Crystal record: NbW2Mo (P4mm)

The starting structure is that of W (Im-3m), with 1/4 of the W replaced by Mo and 1/4 of the W replaced by Nb in one ordered arrangement.

Method
We optimised the atoms and lattice with plane-wave PBEsol, keeping the symmetry. For comparison we relaxed it with the machine-learned potential SevenNet-l3i5.

Computing times, on virtual CPUs of a shared Intel Xeon (Granite Rapids) server
Method | k-points | One run
PBEsol | 12×12×6 | 45 s on 1 CPU
r2SCAN | 12×12×6 | 58 s on 1 CPU
SevenNet-l3i5 | n/a | under 1 s on 1 CPU
One run is the wall time to compute the 4-atom cell from scratch, at fixed geometry with those k-points, plus any analysis of its bands, orbitals and charges, which differs between methods.

The plasma energy is the unscreened one, from the bands' slopes on the Fermi surface, which was sampled on a fine grid of its own, and not on the k-mesh. It is not the plasmon's energy, which is shifted by transitions between bands. Among metals that have been measured, Drude fits to optical data mostly come within 10% of such values for simple and noble metals. They are up to about 40% lower for transition metals and their compounds, and lower still for strongly correlated ones. The mean over directions is a root mean square. Spin-orbit coupling can matter with W: in tests on metals with 5d elements, it lowered the plasma energy by 5% typically and 17% at most. The resistivity is only the part that phonons cause in a perfect, ordered crystal, by the Boltzmann equation with harmonic phonons and no thermal expansion. In tests, half of 39 compounds measured 1.2 to 2 times PBEsol's, in part from their defects. A third measured more, carbides often several times as much, and a few somewhat less. Spin-orbit coupling is left out, and can matter with W: in tests with Ta, W, Re, Ir and Pt, leaving it out put the resistivity 4 to 36% low. The mean over directions is the inverse of the mean conductivity, and is near a polycrystal's value.

Properties
Formation energy (eV/atom): PBEsol gives −0.072, SevenNet-l3i5 gives −0.077
Volume per atom (Å³): PBEsol gives 15.99, SevenNet-l3i5 gives 16.50
Resistivity from phonons at 300 K (mean over directions), in μΩ cm: PBEsol gives 4.04
Drude plasma energy (mean over directions), in eV: PBEsol gives 7.54

It has no band gap in PBEsol, and the states at the Fermi level are mainly W d and Mo d.

Stability
At 0 K, PBEsol finds no imaginary vibration in a supercell of 72 atoms.

Structure
data_NbW2Mo
_symmetry_space_group_name_H-M 'P4mm'
_symmetry_Int_Tables_number 99
_cell_length_a 3.171
_cell_length_b 3.171
_cell_length_c 6.36
_cell_angle_alpha 90
_cell_angle_beta 90
_cell_angle_gamma 90
loop_
_atom_site_label
_atom_site_fract_x
_atom_site_fract_y
_atom_site_fract_z
Nb1 0.5 0.5 0.7486
Mo1 0 0 0.4961
W1 0 0 0.0045
W2 0.5 0.5 0.2508